Relaxed structures from a DFT study of Pd on Y's site in Y2O3 (Ia-3)

They can include metastable forms and reference structures, such as a clean host or a free molecule. Learned potentials proposed many of the starting structures, and made any amorphous part.

A periodic cell (O48PdY31, charge -1, net moment 2 μB), relaxed in DD-RSH-CAM:
80
Lattice="0 0 -10.6087 0 10.6087 0 10.6087 0 0" pbc="T T T"
Y 2.626 8.334 -10.607
O 3.837 1.385 -9.556
O 6.798 3.915 -9.565
O 1.488 6.681 -9.57
O 9.099 9.196 -9.533
O 9.544 1.514 -9.202
O 1.063 3.824 -9.221
O 6.361 6.782 -9.225
O 4.279 9.13 -9.224
O 6.694 1.036 -9.13
O 3.933 4.256 -9.121
O 9.232 6.336 -9.134
O 1.417 9.531 -9.092
Y 5.321 2.644 -8.314
Y 0.009 7.989 -8.337
Y 2.303 5.309 -7.961
Y 7.62 5.296 -7.965
Y 3 10.603 -7.969
Y 8.346 10.607 -7.993
Y 0.007 2.635 -7.619
Y 5.314 7.961 -7.608
O 1.398 1.049 -6.781
O 9.236 4.255 -6.786
O 3.931 6.349 -6.787
O 6.701 9.559 -6.789
O 4.27 1.484 -6.685
O 6.362 3.818 -6.688
O 1.054 6.786 -6.691
O 9.576 9.125 -6.684
O 6.797 6.684 -6.355
O 9.143 1.381 -6.339
O 1.498 3.921 -6.35
O 3.832 9.223 -6.35
Y 2.658 2.292 -5.299
Y 7.974 2.997 -5.304
Y 0.01 5.3 -5.305
Y 5.315 5.301 -5.304
Y 2.653 7.606 -5.307
Y 7.968 8.309 -5.309
Y 0.01 10.605 -5.305
Y 5.314 10.605 -5.305
O 6.796 1.38 -4.259
O 3.831 3.918 -4.255
O 9.131 6.681 -4.261
O 1.484 9.22 -4.269
O 1.05 1.476 -3.925
O 9.573 3.816 -3.918
O 4.265 6.784 -3.922
O 6.357 9.118 -3.925
O 3.926 1.041 -3.821
O 6.697 4.251 -3.821
O 1.392 6.347 -3.823
O 9.23 9.554 -3.829
Y 5.312 2.64 -3.001
Y 0.011 7.966 -2.99
Y 3.009 5.305 -2.645
Y 8.324 5.294 -2.649
Y 2.282 10.604 -2.616
Y 7.627 10.606 -2.64
Y 0.01 2.613 -2.273
Y 5.308 7.957 -2.296
O 9.21 1.071 -1.518
O 1.395 4.266 -1.476
O 6.694 6.345 -1.488
O 3.933 9.565 -1.479
O 6.35 1.473 -1.386
O 4.268 3.82 -1.384
O 9.566 6.777 -1.388
O 1.083 9.087 -1.408
O 1.528 1.405 -1.076
O 6.789 9.217 -1.052
O 9.139 3.92 -1.041
O 3.829 6.688 -1.045
Y 8.001 2.269 -0.001
Y 2.65 2.986 -0.003
Y 0.009 5.3 0
Y 5.313 5.301 0
Y 7.978 7.617 0.001
Pd 0.009 10.605 -0.001
Y 5.313 10.606 -0.001

A periodic cell (O48PdY31, charge -2, net moment 1 μB), relaxed in DD-RSH-CAM:
80
Lattice="0 0 -10.6087 0 10.6087 0 10.6087 0 0" pbc="T T T"
Y 7.973 7.628 -10.603
O 3.809 1.385 -9.558
O 6.755 3.929 -9.566
O 1.48 6.659 -9.571
O 9.011 9.187 -9.456
O 1.047 3.819 -9.222
O 6.353 6.783 -9.225
O 4.304 9.133 -9.216
O 6.627 1.032 -9.126
O 3.917 4.264 -9.126
O 9.219 6.325 -9.138
O 9.28 1.777 -9.021
O 1.464 9.449 -9.048
Y 5.288 2.646 -8.317
Y 10.594 8.006 -8.336
Y 8.313 0.048 -7.986
Y 2.288 5.302 -7.967
Y 7.604 5.291 -7.968
Y 2.986 10.598 -7.979
Y 10.586 2.663 -7.593
Y 5.325 7.971 -7.61
O 1.382 1.05 -6.796
O 9.213 4.279 -6.76
O 3.929 6.349 -6.803
O 6.691 9.574 -6.775
O 4.261 1.488 -6.682
O 6.349 3.815 -6.685
O 1.04 6.785 -6.703
O 9.567 9.137 -6.674
O 6.791 6.686 -6.353
O 3.835 9.217 -6.357
O 9.132 1.392 -6.265
O 1.493 3.938 -6.336
Y 10.607 0.001 -5.305
Y 2.639 2.285 -5.308
Y 7.966 3.007 -5.278
Y 5.301 5.303 -5.309
Y 10.606 5.305 -5.308
Y 2.641 7.601 -5.332
Y 7.968 8.322 -5.31
Y 5.301 10.607 -5.306
O 1.473 9.216 -4.351
O 6.77 1.39 -4.258
O 3.813 3.921 -4.259
O 9.111 6.671 -4.276
O 1.042 1.474 -3.939
O 9.568 3.825 -3.911
O 1.392 6.328 -3.855
O 4.26 6.79 -3.929
O 6.348 9.119 -3.931
O 3.914 1.037 -3.837
O 6.677 4.262 -3.813
O 9.223 9.556 -3.817
Y 5.285 2.638 -3.004
Y 0.021 7.945 -3.02
Y 7.622 0.013 -2.635
Y 3.001 5.32 -2.645
Y 8.318 5.303 -2.645
Y 2.292 10.557 -2.63
Y 0.009 2.6 -2.279
Y 5.315 7.965 -2.296
O 9.144 1.156 -1.563
O 1.325 8.831 -1.593
O 1.387 4.28 -1.477
O 6.69 6.346 -1.489
O 3.979 9.579 -1.486
O 6.3 1.473 -1.397
O 4.252 3.824 -1.39
O 9.557 6.79 -1.392
O 1.598 1.422 -1.161
O 6.799 9.222 -1.058
O 9.128 3.95 -1.041
O 3.853 6.677 -1.047
Pd 0.001 0.001 -0.002
Y 7.965 2.311 -0.006
Y 2.632 2.981 -0.008
Y 0 5.305 -0.003
Y 5.304 5.303 -0.003
Y 2.641 8.296 -0.001
Y 5.304 10.607 -0.001

A periodic cell (O48PdY31, charge -3), relaxed in DD-RSH-CAM:
80
Lattice="0 0 -10.6087 0 10.6087 0 10.6087 0 0" pbc="T T T"
Y 2.644 2.989 -10.59
Y 7.947 7.603 -10.591
Y 2.618 8.31 -10.582
Pd 1.213 0.242 -10.261
O 3.928 1.448 -9.566
O 6.764 3.917 -9.578
O 1.464 6.653 -9.569
O 8.851 9.034 -9.306
O 1.054 3.838 -9.219
O 6.325 6.754 -9.221
O 4.313 9.145 -9.218
O 6.656 1.019 -9.144
O 9.299 1.731 -9.063
O 3.926 4.278 -9.112
O 9.204 6.251 -9.15
O 1.464 9.331 -8.832
Y 5.329 2.641 -8.327
Y 10.525 7.96 -8.293
Y 2.999 0.029 -7.999
Y 8.308 0.026 -8.003
Y 2.282 5.306 -7.971
Y 7.6 5.271 -7.973
Y 10.599 2.62 -7.639
Y 5.322 7.977 -7.611
O 1.395 1.053 -6.767
O 9.215 4.256 -6.774
O 3.924 6.349 -6.798
O 6.678 9.574 -6.765
O 4.264 1.496 -6.685
O 6.357 3.817 -6.676
O 1.025 6.754 -6.692
O 9.562 9.122 -6.627
O 6.786 6.681 -6.356
O 3.839 9.212 -6.35
O 9.141 1.386 -6.274
O 1.496 3.923 -6.346
Y 2.632 2.278 -5.301
Y 7.97 2.995 -5.286
Y 5.3 5.3 -5.306
Y 10.604 5.284 -5.321
Y 2.635 7.601 -5.342
Y 7.955 8.318 -5.305
Y 5.286 10.602 -5.312
Y 10.607 10.605 -5.304
O 6.748 1.389 -4.284
O 3.807 3.925 -4.259
O 9.1 6.658 -4.287
O 1.471 9.208 -4.347
O 1.034 1.466 -3.948
O 9.565 3.836 -3.928
O 1.389 6.313 -3.869
O 4.254 6.792 -3.934
O 6.329 9.11 -3.942
O 3.903 1.028 -3.836
O 6.676 4.254 -3.815
O 9.214 9.539 -3.811
Y 5.272 2.633 -3.011
Y 0.013 7.928 -3.029
Y 7.604 0.022 -2.66
Y 2.998 5.329 -2.634
Y 8.312 5.302 -2.647
Y 2.289 10.53 -2.613
Y 10.606 2.621 -2.306
Y 5.309 7.959 -2.298
O 9.044 1.29 -1.741
O 1.322 8.777 -1.606
O 1.394 4.317 -1.476
O 6.671 6.323 -1.5
O 3.992 9.562 -1.512
O 6.265 1.465 -1.408
O 4.257 3.834 -1.397
O 9.539 6.793 -1.4
O 1.653 1.523 -1.252
O 6.805 9.212 -1.07
O 9.129 3.971 -1.042
O 3.845 6.686 -1.036
Y 7.991 2.287 -0.043
Y 0.004 5.308 -0.015
Y 5.293 5.296 -0.005
Y 5.307 10.607 -0.01

A periodic cell (O48PdY31, charge -1), relaxed in DD-RSH-CAM:
80
Lattice="0 0 -10.6087 0 10.6087 0 10.6087 0 0" pbc="T T T"
Y 8.043 2.228 -10.604
Y 7.932 7.57 -10.585
O 3.847 1.393 -9.56
O 6.825 3.888 -9.569
O 1.467 6.724 -9.566
O 9.645 1.339 -9.26
O 8.801 8.972 -9.265
O 1.061 3.819 -9.231
O 6.32 6.747 -9.214
O 4.218 9.134 -9.231
O 1.268 9.627 -9.184
O 6.71 1.038 -9.127
O 3.954 4.276 -9.107
O 9.232 6.253 -9.137
Y 5.329 2.645 -8.317
Y 10.535 7.975 -8.327
Y 2.975 0.016 -7.985
Y 2.294 5.324 -7.968
Y 7.615 5.283 -7.962
Y 8.307 10.559 -7.954
Y 0.025 2.61 -7.634
Y 5.306 7.957 -7.611
O 1.401 1.046 -6.794
O 9.239 4.234 -6.79
O 3.922 6.355 -6.784
O 6.676 9.55 -6.753
O 4.263 1.473 -6.708
O 6.364 3.806 -6.681
O 1.041 6.783 -6.695
O 9.591 9.114 -6.622
O 9.147 1.387 -6.359
O 1.494 3.919 -6.368
O 3.808 9.232 -6.366
O 6.79 6.681 -6.35
Y 2.663 2.302 -5.318
Y 7.989 2.989 -5.298
Y 0.009 5.3 -5.306
Y 5.313 5.299 -5.304
Y 2.64 7.614 -5.31
Y 7.965 8.3 -5.293
Y 0.009 10.606 -5.304
Y 5.313 10.605 -5.305
O 3.835 3.921 -4.259
O 1.48 9.216 -4.252
O 6.819 1.369 -4.244
O 9.135 6.684 -4.24
O 1.04 1.489 -3.985
O 3.951 1.053 -3.854
O 9.588 3.818 -3.915
O 4.265 6.796 -3.93
O 6.365 9.127 -3.901
O 6.707 4.248 -3.826
O 1.388 6.366 -3.822
O 9.227 9.554 -3.815
Y 5.322 2.646 -3
Y 10.606 7.992 -2.974
Y 2.321 0.043 -2.656
Y 3.013 5.322 -2.647
Y 8.334 5.276 -2.64
Y 7.653 10.586 -2.625
Y 0.092 2.626 -2.281
Y 5.297 7.955 -2.293
O 1.397 4.346 -1.476
O 6.674 6.326 -1.505
O 3.918 9.565 -1.481
O 9.361 0.97 -1.423
O 6.409 1.468 -1.38
O 4.306 3.855 -1.396
O 9.565 6.784 -1.379
O 1.825 1.626 -1.342
O 0.976 9.268 -1.346
O 6.78 9.21 -1.05
O 9.161 3.877 -1.043
O 3.802 6.714 -1.038
Pd 0.012 -0.001 0.001
Y 2.693 3.032 -0.026
Y 0.011 5.301 -0.002
Y 5.316 5.301 -0.001
Y 2.58 8.373 -0.009
Y 5.314 10.605 0

A periodic cell (O48PdY31, charge +3, net moment 2 μB), relaxed in DD-RSH-CAM:
80
Lattice="0 0 -10.6087 0 10.6087 0 10.6087 0 0" pbc="T T T"
Y 7.999 2.234 -10.604
Y 2.707 3.1 -10.523
Pd 10.581 10.549 -10.55
O 9.267 9.317 -9.747
O 3.803 1.407 -9.605
O 6.825 3.889 -9.596
O 1.479 6.726 -9.572
O 9.729 1.287 -9.301
O 1.05 3.869 -9.212
O 9.236 6.396 -9.166
O 6.378 6.799 -9.169
O 4.157 9.154 -9.24
O 1.243 9.701 -9.243
O 6.72 1.03 -9.123
O 3.935 4.278 -9.115
Y 5.332 2.655 -8.309
Y 0.013 7.955 -8.339
Y 7.664 5.229 -8.069
Y 2.96 0.079 -7.963
Y 8.345 10.585 -7.977
Y 2.303 5.338 -7.941
Y 5.187 8.034 -7.703
Y 0.053 2.651 -7.614
O 9.24 4.242 -6.828
O 3.967 6.386 -6.791
O 6.686 9.45 -6.821
O 1.39 1.066 -6.741
O 4.253 1.493 -6.708
O 6.361 3.854 -6.719
O 1.06 6.812 -6.699
O 9.585 9.152 -6.725
O 9.123 1.38 -6.417
O 3.774 9.26 -6.386
O 1.486 3.927 -6.348
O 6.953 6.62 -6.293
Y 0.006 0.021 -5.314
Y 2.658 2.304 -5.283
Y 7.936 2.997 -5.344
Y 5.208 5.22 -5.284
Y 10.6 5.327 -5.328
Y 2.652 7.614 -5.293
Y 8.015 8.41 -5.268
Y 5.301 10.606 -5.309
O 6.805 1.37 -4.256
O 9.082 6.711 -4.28
O 3.815 3.901 -4.236
O 1.486 9.22 -4.21
O 9.536 3.821 -3.933
O 6.665 4.256 -3.853
O 4.244 6.757 -3.924
O 6.368 9.145 -3.907
O 3.919 1.027 -3.815
O 1.058 1.476 -3.826
O 1.352 6.358 -3.797
O 9.239 9.591 -3.836
Y 5.33 2.636 -2.983
Y 10.565 7.959 -2.981
Y 8.259 5.312 -2.67
Y 2.292 10.56 -2.715
Y 2.982 5.295 -2.642
Y 7.619 10.575 -2.63
Y 10.515 2.715 -2.366
Y 5.278 7.952 -2.313
O 1.373 4.117 -1.487
O 6.683 6.377 -1.471
O 3.863 9.569 -1.491
O 6.429 1.47 -1.382
O 4.266 3.83 -1.365
O 9.551 6.759 -1.409
O 9.393 0.911 -1.337
O 0.878 9.267 -1.276
O 9.104 3.886 -1.07
O 3.787 6.7 -1.045
O 6.748 9.223 -1.038
O 1.376 1.181 -0.678
Y 7.96 7.618 -0.051
Y 5.296 0.013 -0.022
Y 5.313 5.324 -0.009
Y 10.603 5.304 -0.017
Y 2.599 8.342 -0.034

A periodic cell (O48PdY31, charge +2, net moment 1 μB), relaxed in HSE06:
80
Lattice="0 0 -10.6087 0 10.6087 0 10.6087 0 0" pbc="T T T"
Y 2.657 2.988 -10.568
Y 5.285 5.314 -10.606
O 9.25 9.366 -9.7
O 3.855 1.388 -9.564
O 6.801 3.923 -9.574
O 1.481 6.715 -9.566
O 9.908 1.386 -9.419
O 1.298 9.735 -9.278
O 0.991 3.789 -9.218
O 6.349 6.821 -9.242
O 4.194 9.127 -9.231
O 6.777 1.053 -9.134
O 3.893 4.25 -9.111
O 9.222 6.426 -9.128
Y 5.321 2.667 -8.299
Y 0.011 7.98 -8.348
Y 2.996 0.049 -7.956
Y 7.606 5.333 -7.956
Y 2.297 5.335 -7.941
Y 8.264 10.526 -7.919
Y 5.262 7.943 -7.618
Y 0.067 2.693 -7.523
O 1.388 1.04 -6.752
O 9.235 4.268 -6.798
O 3.899 6.353 -6.789
O 6.675 9.558 -6.815
O 4.257 1.493 -6.687
O 6.352 3.828 -6.695
O 1.032 6.824 -6.69
O 9.546 9.103 -6.718
O 9.11 1.371 -6.48
O 6.767 6.691 -6.357
O 3.783 9.241 -6.353
O 1.488 3.93 -6.336
Y 5.286 -0.001 -5.291
Y 2.664 2.305 -5.273
Y 7.941 2.996 -5.322
Y 5.29 5.304 -5.303
Y 10.595 5.323 -5.286
Y 2.635 7.616 -5.283
Y 7.933 8.281 -5.305
Y 10.604 10.594 -5.302
O 6.812 1.361 -4.258
O 3.814 3.918 -4.245
O 9.102 6.689 -4.242
O 1.464 9.227 -4.191
O 1.03 1.483 -3.891
O 9.553 3.789 -3.918
O 4.237 6.783 -3.918
O 6.343 9.114 -3.919
O 3.907 1.039 -3.792
O 6.681 4.247 -3.829
O 1.348 6.365 -3.779
O 9.208 9.567 -3.847
Y 5.307 2.657 -3
Y 10.54 7.96 -2.987
Y 8.283 5.282 -2.659
Y 7.613 10.559 -2.653
Y 2.263 0.017 -2.645
Y 2.977 5.285 -2.645
Y 10.585 2.634 -2.281
Y 5.275 7.941 -2.309
O 1.369 4.187 -1.469
O 6.679 6.354 -1.485
O 3.867 9.564 -1.486
O 9.322 0.898 -1.352
O 6.393 1.487 -1.388
O 4.247 3.792 -1.363
O 9.556 6.761 -1.382
O 0.839 9.268 -1.269
O 9.11 3.88 -1.041
O 3.778 6.692 -1.043
O 6.756 9.225 -1.044
O 1.372 1.266 -0.908
Pd 0.032 0.008 -0.027
Y 7.903 2.301 -0.041
Y 10.594 5.306 -0.002
Y 7.949 7.622 -0.048
Y 2.632 8.34 -0.01
Y 5.292 10.598 -0.004

A periodic cell (O48PdY31, charge +2, net moment 1 μB), relaxed in DD-RSH-CAM:
80
Lattice="0 0 -10.6087 0 10.6087 0 10.6087 0 0" pbc="T T T"
Y 5.304 0 -10.601
Y 7.973 2.267 -10.594
Y 2.645 2.994 -10.552
Y 5.262 5.28 -10.602
O 9.222 9.425 -9.929
O 3.848 1.386 -9.56
O 6.806 3.912 -9.563
O 1.489 6.723 -9.54
O 9.717 1.335 -9.338
O 1.203 9.7 -9.274
O 1.04 3.857 -9.211
O 6.328 6.78 -9.245
O 4.165 9.136 -9.231
O 6.736 1.04 -9.117
O 3.907 4.233 -9.11
O 9.223 6.495 -9.125
Y 5.323 2.656 -8.296
Y 0.08 7.901 -8.251
Y 2.98 0.046 -7.96
Y 8.305 0.056 -7.891
Y 2.326 5.304 -7.935
Y 7.599 5.321 -7.947
Y 0.045 2.657 -7.616
Y 5.272 7.963 -7.617
O 1.382 1.049 -6.761
O 9.237 4.26 -6.809
O 3.911 6.366 -6.77
O 9.547 9.143 -6.789
O 6.685 9.58 -6.796
O 4.241 1.481 -6.693
O 6.357 3.833 -6.692
O 1.048 6.803 -6.681
O 9.123 1.395 -6.399
O 1.486 3.913 -6.356
O 6.764 6.7 -6.365
O 3.787 9.236 -6.36
Y 0.01 0.007 -5.299
Y 5.282 -0.001 -5.294
Y 2.66 2.306 -5.277
Y 7.944 3.005 -5.311
Y 0.004 5.285 -5.286
Y 5.297 5.304 -5.298
Y 2.659 7.612 -5.268
Y 7.93 8.299 -5.328
O 9.119 6.689 -4.265
O 6.803 1.363 -4.25
O 3.826 3.916 -4.244
O 1.466 9.227 -4.197
O 1.038 1.481 -3.873
O 9.558 3.799 -3.911
O 4.243 6.782 -3.905
O 6.35 9.12 -3.902
O 9.208 9.563 -3.875
O 3.907 1.045 -3.794
O 6.687 4.242 -3.829
O 1.361 6.363 -3.792
Y 5.313 2.644 -2.992
Y 10.544 7.962 -3.002
Y 8.3 5.271 -2.677
Y 7.611 10.557 -2.655
Y 2.258 0.016 -2.643
Y 2.986 5.282 -2.645
Y 10.596 2.652 -2.267
Y 5.26 7.944 -2.304
O 1.375 4.199 -1.46
O 6.662 6.324 -1.492
O 3.876 9.566 -1.476
O 9.349 0.911 -1.371
O 6.421 1.463 -1.382
O 4.235 3.786 -1.363
O 9.547 6.747 -1.397
O 0.87 9.309 -1.307
O 9.124 3.886 -1.038
O 3.776 6.698 -1.043
O 6.793 9.202 -1.005
O 1.337 1.288 -0.859
Pd 0.02 0.06 -0.066
Y 7.883 7.506 -0.087
Y 0.006 5.309 -0.002
Y 2.609 8.354 -0.014

A periodic cell (O48PdY31, atomic moments summing to 1 μB), relaxed in r2SCAN:
80
Lattice="0 0 -10.6087 0 10.6087 0 10.6087 0 0" pbc="T T T"
Y 7.969 2.292 -10.572
Y 2.634 2.984 -10.574
O 9.209 9.329 -9.673
O 3.824 1.392 -9.565
O 6.798 3.938 -9.559
O 1.493 6.714 -9.572
O 9.522 1.569 -9.175
O 1.045 3.845 -9.218
O 6.358 6.826 -9.245
O 4.226 9.137 -9.23
O 1.32 9.683 -9.239
O 6.673 1.042 -9.106
O 3.916 4.264 -9.116
O 9.233 6.405 -9.125
Y 0.016 8.01 -8.356
Y 5.309 2.664 -8.296
Y 2.977 0.037 -7.975
Y 8.341 0.031 -7.981
Y 2.305 5.329 -7.952
Y 7.617 5.325 -7.96
Y 0.009 2.663 -7.607
Y 5.297 7.977 -7.622
O 1.38 1.052 -6.778
O 9.232 4.275 -6.798
O 3.928 6.362 -6.799
O 6.688 9.579 -6.811
O 4.251 1.503 -6.682
O 6.353 3.825 -6.683
O 1.037 6.828 -6.698
O 9.569 9.132 -6.721
O 6.79 6.695 -6.357
O 3.798 9.248 -6.362
O 9.12 1.385 -6.338
O 1.506 3.945 -6.337
Y -0.001 0.006 -5.304
Y 5.304 0.006 -5.304
Y 2.65 2.309 -5.283
Y 7.96 2.999 -5.302
Y 5.304 5.31 -5.304
Y 10.608 5.31 -5.304
Y 2.648 7.622 -5.306
Y 7.957 8.312 -5.326
O 3.817 3.926 -4.252
O 9.101 6.676 -4.272
O 1.487 9.236 -4.271
O 6.809 1.373 -4.248
O 1.038 1.49 -3.887
O 9.57 3.793 -3.911
O 4.254 6.797 -3.926
O 6.356 9.118 -3.926
O 3.919 1.042 -3.798
O 6.679 4.259 -3.81
O 1.375 6.346 -3.811
O 9.227 9.569 -3.83
Y 5.311 2.644 -2.987
Y 10.598 7.957 -3.002
Y 8.303 5.292 -2.656
Y 2.99 5.295 -2.649
Y 2.267 10.589 -2.629
Y 7.63 10.584 -2.633
Y 10.591 2.612 -2.252
Y 5.298 7.957 -2.312
O 1.374 4.215 -1.484
O 6.691 6.356 -1.492
O 3.934 9.579 -1.502
O 9.286 0.938 -1.371
O 6.383 1.486 -1.38
O 4.249 3.795 -1.363
O 9.562 6.777 -1.39
O 1.086 9.052 -1.434
O 3.81 6.683 -1.05
O 9.113 3.906 -1.038
O 6.783 9.228 -1.044
O 1.399 1.293 -0.936
Pd -0.001 0.01 0.001
Y 5.304 0.006 -0.001
Y 5.304 5.31 0
Y 10.608 5.31 0
Y 7.974 7.638 -0.033
Y 2.638 8.329 -0.036

A periodic cell (O48PdY31, charge -2, atomic moments summing to 1 μB), relaxed in r2SCAN:
80
Lattice="0 0 -10.6087 0 10.6087 0 10.6087 0 0" pbc="T T T"
Y 7.983 7.632 -10.601
Y 2.624 8.322 -10.55
O 3.813 1.384 -9.559
O 6.794 3.916 -9.583
O 1.499 6.626 -9.585
O 9.08 9.175 -9.494
O 9.497 1.575 -9.222
O 1.054 3.805 -9.224
O 6.355 6.785 -9.228
O 4.355 9.128 -9.223
O 6.684 1.036 -9.126
O 3.938 4.263 -9.107
O 9.221 6.304 -9.126
O 1.596 9.277 -8.805
Y 5.319 2.643 -8.316
Y 10.606 7.962 -8.298
Y 8.345 0.01 -8.01
Y 2.306 5.297 -7.962
Y 7.615 5.285 -7.974
Y 3.017 10.596 -7.944
Y 10.608 2.63 -7.638
Y 5.331 7.966 -7.609
O 1.391 1.05 -6.795
O 9.232 4.257 -6.796
O 3.933 6.347 -6.8
O 6.702 9.578 -6.802
O 4.284 1.514 -6.663
O 6.355 3.805 -6.679
O 1.039 6.767 -6.677
O 9.576 9.117 -6.662
O 9.127 1.382 -6.333
O 1.497 3.922 -6.343
O 6.812 6.673 -6.346
O 3.848 9.223 -6.323
Y 0.003 0.002 -5.304
Y 5.307 0.001 -5.304
Y 2.648 2.3 -5.3
Y 7.972 2.994 -5.285
Y 0.003 5.306 -5.305
Y 5.306 5.305 -5.304
Y 2.642 7.616 -5.322
Y 7.966 8.311 -5.31
O 6.765 1.388 -4.286
O 3.8 3.938 -4.261
O 9.115 6.689 -4.263
O 1.485 9.228 -4.277
O 1.038 1.495 -3.946
O 9.575 3.845 -3.932
O 4.259 6.805 -3.929
O 6.33 9.096 -3.945
O 3.91 1.034 -3.805
O 6.68 4.265 -3.809
O 1.381 6.354 -3.812
O 9.222 9.56 -3.814
Y 5.284 2.646 -2.999
Y 0.008 7.981 -2.97
Y 7.597 0.016 -2.665
Y 2.998 5.328 -2.634
Y 8.308 5.312 -2.645
Y 2.268 10.599 -2.599
Y 0.006 2.65 -2.311
Y 5.292 7.968 -2.292
O 9.018 1.334 -1.802
O 1.393 4.305 -1.483
O 6.676 6.35 -1.502
O 3.931 9.577 -1.481
O 6.258 1.483 -1.386
O 4.258 3.826 -1.381
O 9.558 6.807 -1.384
O 1.116 9.037 -1.385
O 1.535 1.437 -1.116
O 6.8 9.227 -1.05
O 9.116 3.985 -1.022
O 3.82 6.695 -1.024
Y 7.989 2.288 -0.059
Pd 0.004 0.002 0.001
Y 5.308 0.001 0.001
Y 2.631 2.98 -0.006
Y 0.004 5.306 -0.001
Y 5.308 5.305 0
